Relaxed structures: PdNiGe2

Films of PdNiGe2 with (010) faces were cut to different thicknesses. Each has the bulk's composition, and bare surfaces. Indices refer to the conventional cell of the ordered crystal (Pmc21). The in-plane lattice was held at the bulk's, and all atoms relaxed.

PdNiGe2 (Pmc21), relaxed in r2SCAN (VASP):
{"group": "Pmc2_1", "cell": {"a": 3.503, "b": 6.072, "c": 5.532}, "sites": [["Ge", "2a", 0, 0.3528, 0.1897], ["Ge", "2b", 0.5, 0.1884, 0.8152], ["Ni", "2b", 0.5, 0.4471, 0.4944], ["Pd", "2a", 0, 0.0643, 0.5007]]}

The (010) surface of PdNiGe2 (Pmc21), 6.0 Å film, relaxed in r2SCAN (VASP):
8
Lattice="5.5316 0 0 0 3.5031 0 0 0 18.1965" pbc="T T F"
Pd 2.897 0 6.695
Ge 4.535 1.752 7.196
Ge 0.952 0 8.159
Ni 2.679 1.752 8.753
Ni 5.445 1.752 9.444
Ge 3.718 0 10.038
Ge 1.769 1.752 11
Pd 0.131 0 11.502

The (010) surface of PdNiGe2 (Pmc21), 12.0 Å film, relaxed in r2SCAN (VASP):
16
Lattice="5.5316 0 0 0 3.5031 0 0 0 24.1908" pbc="T T F"
Pd 2.926 0 6.678
Ge 4.575 1.752 7.145
Ge 0.979 0 8.124
Ni 2.717 1.752 8.734
Ni 5.462 1.752 9.406
Ge 3.79 0 9.95
Ge 1.707 1.752 10.934
Pd 5.503 0 11.729
Pd 2.737 0 12.462
Ge 4.473 1.752 13.257
Ge 1.024 0 14.24
Ni 2.697 1.752 14.784
Ni 5.482 1.752 15.457
Ge 3.745 0 16.067
Ge 1.809 1.752 17.046
Pd 0.16 0 17.513

The (010) surface of PdNiGe2 (Pmc21), 18.0 Å film, relaxed in r2SCAN (VASP):
24
Lattice="5.5316 0 0 0 3.5031 0 0 0 30.185" pbc="T T F"
Pd 2.935 0 6.654
Ge 4.59 1.752 7.116
Ge 0.986 0 8.095
Ni 2.725 1.752 8.709
Ni 5.479 1.752 9.377
Ge 3.804 0 9.913
Ge 1.721 1.752 10.912
Pd 5.511 0 11.687
Pd 2.748 0 12.447
Ge 4.488 1.752 13.211
Ge 1.025 0 14.2
Ni 2.71 1.752 14.761
Ni 5.476 1.752 15.424
Ge 3.791 0 15.985
Ge 1.722 1.752 16.974
Pd 5.514 0 17.738
Pd 2.745 0 18.498
Ge 4.486 1.752 19.273
Ge 1.038 0 20.272
Ni 2.713 1.752 20.808
Ni 5.491 1.752 21.476
Ge 3.752 0 22.09
Ge 1.824 1.752 23.069
Pd 0.17 0 23.531
